Crystal record: TaNbGaC (Pc)

TaNbGaC was modelled from Ta2GaC (R3m) by making a 2 + 2 superlattice of Ta and Nb (11-20) planes (on the ordered crystal's own axes).

r2SCAN: meta-GGA DFT (VASP), gave the structure
PET-MAD-S 1.6: machine-learned potential, relaxed for itself

Computing times, on virtual CPUs of a shared Intel Xeon server
Method | k-points | One run
r2SCAN (VASP) | 6×5×5 | 3.1 min on 12 CPUs
PET-MAD-S 1.6 | n/a | under 1 s on 1 CPU
One run is the wall time to compute the 16-atom cell from scratch, at fixed geometry with those k-points, plus any analysis of its bands, orbitals and charges, which differs between methods.

The formation energy's elemental references include diamond-cubic C. The density of states is a broadened average over interpolated bands, and can be 20% or more from the value at the Fermi level itself.

The crystal is monoclinic, Pc (No. 7), with a = 7.085 Å, b = 6.207 Å, c = 5.379 Å, β = 104.7°. Its sites are C 2a (0.179, 0.627, 0.393), 2a (0.179, 0.123, 0.393); Ga 2a (0.682, 0.373, 0.057), 2a (0.682, 0.124, 0.563); Nb 2a (0.997, 0.375, 0.498), 2a (0.362, 0.375, 0.288); Ta 2a (0.999, 0.125, 0.001), 2a (0.360, 0.125, 0.786).

Property | Method and value
Formation energy (eV/atom) | r2SCAN gives −0.619, PET-MAD-S 1.6 gives −0.610
Volume per atom (Å³) | r2SCAN gives 14.30, PET-MAD-S 1.6 gives 14.27
Bulk modulus (GPa) | PET-MAD-S 1.6 gives 176
Density of states within 0.4 eV of E_F (states/eV per atom) | r2SCAN gives 0.33

It has no band gap in r2SCAN, and the states at the Fermi level are mainly Nb d and Ta d.

At 0 K, PET-MAD-S 1.6 finds no imaginary vibration in a supercell of 64 atoms.